Relaxed structures: Y2ZrAs3

Films of Y2ZrAs3 with (110) faces were cut to different thicknesses. Each has the bulk's composition, and bare surfaces. Indices refer to the conventional cell of the ordered crystal (I4/mmm). On the cubic axes of the simpler crystal in which Y and Zr aren't told apart, (110) is of the type {100}. The in-plane lattice was held at the bulk's, and all atoms relaxed.

Y2ZrAs3 (I4/mmm), relaxed in PBEsol:
{"group": "I4/mmm", "cell": {"a": 3.977, "c": 16.821}, "sites": [["As", "2b", 0, 0, 0.5], ["As", "4e", 0, 0, 0.1622], ["Y", "4e", 0, 0, 0.333], ["Zr", "2a", 0, 0, 0]]}

The (110) surface of Y2ZrAs3 (I4/mmm), 5.6 Å film, relaxed in r2SCAN:
12
Lattice="5.6937 0 0 -2.8469 8.512 0 0 0 15.813" pbc="T T F"
As 0 0 6.376
As 2.847 2.744 6.35
As 0 5.768 6.35
Y 0 2.841 6.58
Y 2.847 5.671 6.58
Zr 2.847 0 6.771
Zr 0 0 9.042
Y 2.847 2.841 9.233
Y 0 5.671 9.233
As 2.847 0 9.437
As 0 2.744 9.463
As 2.847 5.768 9.463

The (110) surface of Y2ZrAs3 (I4/mmm), 5.6 Å film, relaxed in PBEsol:
12
Lattice="5.6243 0 0 -2.8121 8.4105 0 0 0 15.813" pbc="T T F"
As 0 0 6.375
As 2.812 2.713 6.35
As 0 5.698 6.35
Y 0 2.807 6.601
Y 2.812 5.603 6.601
Zr 2.812 0 6.78
Zr 0 0 9.033
Y 2.812 2.807 9.212
Y 0 5.603 9.212
As 2.812 0 9.438
As 0 2.713 9.463
As 2.812 5.698 9.463

The (110) surface of Y2ZrAs3 (I4/mmm), 8.4 Å film, relaxed in r2SCAN:
18
Lattice="5.6937 0 0 -2.8469 8.512 0 0 0 18.6261" pbc="T T F"
As 2.847 2.736 6.322
As 0 5.776 6.322
As 0 0 6.479
Y 0 2.838 6.522
Y 2.847 5.674 6.522
Zr 2.847 0 6.745
Zr 0 0 9.313
As 2.847 0 9.313
As 0 2.774 9.313
Y 2.847 2.851 9.313
Y 0 5.661 9.313
As 2.847 5.738 9.313
Zr 2.847 0 11.882
As 0 0 12.148
Y 0 2.838 12.104
Y 2.847 5.674 12.104
As 2.847 2.736 12.304
As 0 5.776 12.304

The (110) surface of Y2ZrAs3 (I4/mmm), 8.4 Å film, relaxed in PBEsol:
18
Lattice="5.6243 0 0 -2.8121 8.4105 0 0 0 18.6261" pbc="T T F"
As 2.812 2.707 6.346
As 0 5.704 6.346
As 0 0 6.503
Y 0 2.808 6.556
Y 2.812 5.603 6.556
Zr 2.812 0 6.762
Zr 0 0 9.313
As 2.812 0 9.313
As 0 2.74 9.313
Y 2.812 2.822 9.313
Y 0 5.589 9.313
As 2.812 5.67 9.313
Zr 2.812 0 11.864
As 0 0 12.123
Y 0 2.808 12.07
Y 2.812 5.603 12.07
As 2.812 2.707 12.28
As 0 5.704 12.28

The (110) surface of Y2ZrAs3 (I4/mmm), 11.3 Å film, relaxed in r2SCAN:
24
Lattice="5.6937 0 0 -2.8469 8.512 0 0 0 21.4391" pbc="T T F"
As 2.847 2.722 6.285
As 0 5.79 6.285
As 0 0 6.508
Y 0 2.837 6.514
Y 2.847 5.675 6.514
Zr 2.847 0 6.778
Zr 0 0 9.328
As 0 2.773 9.299
Y 2.847 2.86 9.277
Y 0 5.652 9.277
As 2.847 5.739 9.299
As 2.847 0 9.372
As 0 0 12.067
Zr 2.847 0 12.112
As 2.847 2.773 12.14
As 0 5.739 12.14
Y 0 2.86 12.162
Y 2.847 5.652 12.162
Zr 0 0 14.661
As 2.847 0 14.931
Y 2.847 2.837 14.925
Y 0 5.675 14.925
As 0 2.722 15.154
As 2.847 5.79 15.154

The (110) surface of Y2ZrAs3 (I4/mmm), 11.3 Å film, relaxed in PBEsol:
24
Lattice="5.6243 0 0 -2.8121 8.4105 0 0 0 21.4391" pbc="T T F"
As 2.812 2.695 6.326
As 0 5.715 6.326
As 0 0 6.543
Y 0 2.807 6.565
Y 2.812 5.603 6.565
Zr 2.812 0 6.817
Zr 0 0 9.339
As 0 2.74 9.322
Y 2.812 2.827 9.292
Y 0 5.583 9.292
As 2.812 5.67 9.322
As 2.812 0 9.395
As 0 0 12.044
Zr 2.812 0 12.1
As 2.812 2.74 12.118
Y 0 2.827 12.147
Y 2.812 5.583 12.147
As 0 5.67 12.118
Zr 0 0 14.622
As 2.812 0 14.896
Y 2.812 2.807 14.874
Y 0 5.603 14.874
As 0 2.695 15.113
As 2.812 5.715 15.113
